Orthorhombic TiBr2Cl from first principles

TiBr2Cl was modelled from TiBr2I (Ama2) by replacing I by Cl.

We optimised the atoms and lattice with plane-wave r2SCAN+D3(BJ) in our DFT code, keeping the symmetry. For comparison we relaxed it with rVV10 (our DFT code).

Computing times, on virtual CPUs of a shared AMD EPYC server
Method | k-points | One run
r2SCAN+D3(BJ) (our DFT code) | 6×7×7 | 2.1 min on 2 CPUs
r2SCAN+D3(BJ) (GPAW) | 6×7×7 | not given
rVV10 (our DFT code) | 6×7×7 | 2.2 min on 1 CPU
PBEsol+DMFT (w2dynamics) | 6×6×6 | not given
One run is the wall time to compute the 8-atom cell from scratch, at fixed geometry with those k-points, plus any analysis of its bands, orbitals and charges, which differs between methods. DMFT's k-points and times are for primitive cells, which can have fewer atoms, and one run covers its bands and all the iterations of its loop.

r2SCAN+D3(BJ) often misses the gap of magnetic compounds like this one. The formation energy's elemental references include the Br2 molecule. The density of states is a broadened average over interpolated bands, and can be 20% or more from the value at the Fermi level itself. The spins were started parallel, and another order may lie lower.

The crystal is orthorhombic (Ama2). Its primitive cell in JSON:
{"lattice_angstrom": [[5.8354, 0.0, 0.0], [0.0, 3.2821, 5.5963], [0.0, -3.2821, 5.5963]], "species": ["Ti", "Ti", "Br", "Br", "Br", "Br", "Cl", "Cl"], "fractional": [[0.0, 0.9971, 0.9971], [0.5, 0.9971, 0.9971], [0.75, 0.3184, 0.998], [0.25, 0.998, 0.3184], [0.75, 0.6741, 0.3131], [0.25, 0.3131, 0.6741], [0.75, 0.9873, 0.7056], [0.25, 0.7056, 0.9873]]}

Property | r2SCAN+D3(BJ) | rVV10
Formation energy (eV/atom) | −1.728 | −1.617
Spin moment per atom (μB) | 0.04 | 0.04
Volume per atom (Å³) | 26.80 | 26.66
Density of states within 0.4 eV of E_F (states/eV per atom) | 0.64 | 1.05

It has no band gap in r2SCAN+D3(BJ), and the states at the Fermi level are mainly Ti d. Local-orbital LDA in the program SIESTA disagrees on the volume per atom, giving 24.03 Å³. The hybrid HSE06+D3(BJ) in our DFT code has no result, as its electronic state failed the program's own checks. The hybrid HSE06+D3(BJ) in the program VASP has no result, as it failed a test of convergence. Dynamical mean-field theory (PBEsol+DMFT in w2dynamics; U = 4.6 eV and J = 0.57 eV on Ti d; a static U of 3 eV on Br p and 4 eV on Cl p) describes the paramagnet at 600 K. Such results depend on U and J, and some true Mott insulators stay metals. The paramagnet is a Fermi liquid. It has a mass enhancement of 1.5 and no large unscreened d moment.

At 0 K, rVV10 finds it unstable, with imaginary vibration at the zone centre (down to 69i cm⁻¹).